Computed properties of Cs2PbBrI5 (I4mm)

This crystal was modelled from Cs2SnBrI5 (I4mm; itself made from Cs2SnI6 by substitution) by replacing Sn by Pb.

How was it computed?
Structure relaxed by PBEsol in the program GPAW. Also run on that structure: MS2 (VASP). Relaxed separately: the machine-learned potential PET-OMAD-S.

Computing times, on virtual CPUs of a shared server
Method | k-points | One run
PBEsol (GPAW) | 6×6×6 | 3.7 min on 4 CPUs
MS2 (VASP) | 6×6×6 | not given
PET-OMAD-S | n/a | under 1 s on 1 CPU
One run is the wall time to compute the 9-atom cell from scratch, at fixed geometry with those k-points, plus any analysis of its bands, orbitals and charges, which differs between methods.

The density of states is a broadened average over interpolated bands, and can be 20% or more from the value at the Fermi level itself. The formation energy's elemental references include the Br2 molecule and the I2 molecule.

What does the calculation predict?
Property | PBEsol | PET-OMAD-S | MS2
Formation energy (eV/atom) | −1.095 | −1.029 | n/a
Volume per atom (Å³) | 42.40 | 42.44 | n/a
Density of states at E_F (states/eV per atom) | 0.33 | n/a | 0.21

It has no band gap in PBEsol, and the states at the Fermi level are mainly I p.

What is known of its stability?
At 0 K, PET-OMAD-S finds almost no stiffness against one strain.

Where are the atoms?
The crystal is tetragonal (I4mm). Its primitive cell in extended XYZ format, in Å:
9
Lattice="4.0271 -4.0271 5.8826 -4.0271 4.0271 5.8826 -4.0271 -4.0271 -5.8826" pbc="T T T"
Br 0 0 2.796
Pb 0 0 0.032
I -1.932 -1.932 5.909
I 0 0 8.809
I -2.095 -2.095 0.026
I 1.932 -1.932 5.909
I -1.932 1.932 5.909
Cs -4.027 0 2.953
Cs 0 -4.027 2.953